Computed properties of Hf2TiC2N (P-3m1)

Hf2TiC2N was built from Hf2TaC2N (P-3m1; itself made from HfC by substitution) by replacing Ta by Ti.

We optimised the atoms and lattice with plane-wave PBEsol in VASP, keeping the symmetry. For comparison we relaxed it with the machine-learned potential MACE-MPA-0.

Computing times, on virtual CPUs of a shared server
Method | k-points | One run
PBEsol (VASP) | 12×12×5 | 3.3 min on 1 CPU
LAK (VASP) | 12×12×5 | 5.8 min on 1 CPU
MACE-MPA-0 | n/a | under 1 s on 1 CPU
One run is the wall time to compute the 6-atom cell from scratch, at fixed geometry with those k-points, plus any analysis of its bands, orbitals and charges, which differs between methods.

The formation energy's elemental references include diamond-cubic C. The plasma energy is the unscreened one, from the bands' slopes on the Fermi surface, which was sampled on a fine grid of its own, and not on the k-mesh. It is not the plasmon's energy, which is shifted by transitions between bands. Among metals that have been measured, Drude fits to optical data mostly come within 10% of such values for simple and noble metals. They are up to about 40% lower for transition metals and their compounds, and lower still for strongly correlated ones. The mean over directions is a root mean square. Spin-orbit coupling can matter with Hf: in tests on metals with 5d elements, it lowered the plasma energy by 5% typically and 17% at most. The product ρλ of resistivity and mean free path follows from the Fermi surface alone, which was sampled on a fine grid of its own, and not on the k-mesh. It assumes one mean free path λ for all electrons, and gives neither ρ nor λ by itself. The smaller it is, the less resistivity a thin film's or wire's surfaces add. As a guide to real films it is rough: among metals that have been measured, fits to resistivity against thickness match it for some, and are larger for most, at times tenfold. The mean over directions is a harmonic one, and can be far from the value in any one direction: here the values in the basal plane and along c differ by a factor of up to 2.0. Spin-orbit coupling can matter with Hf: in tests on W and Pt, it raised ρλ by 10 to 25%.

data_Hf2TiC2N
_symmetry_space_group_name_H-M 'P-3m1'
_symmetry_Int_Tables_number 164
_cell_length_a 3.173
_cell_length_b 3.173
_cell_length_c 7.722
_cell_angle_alpha 90
_cell_angle_beta 90
_cell_angle_gamma 120
loop_
_atom_site_label
_atom_site_fract_x
_atom_site_fract_y
_atom_site_fract_z
C1 0.3333 0.6667 0.1596
N1 0 0 0.5
Hf1 0.6667 0.3333 0.323
Ti1 0 0 0

Property | Method and value
Formation energy (eV/atom) | PBEsol gives −1.345, MACE-MPA-0 gives −1.262
Volume per atom (Å³) | PBEsol gives 11.22, MACE-MPA-0 gives 11.51
Drude plasma energy (mean over directions), in eV | PBEsol gives 5.17
Resistivity times mean free path, ρλ (mean over directions), in 10⁻¹⁶ Ω m² | PBEsol gives 14.9

It has no band gap in PBEsol, and the states at the Fermi level are mainly Ti d and Hf d.

At 0 K, MACE-MPA-0 finds no imaginary vibration in a supercell of 24 atoms.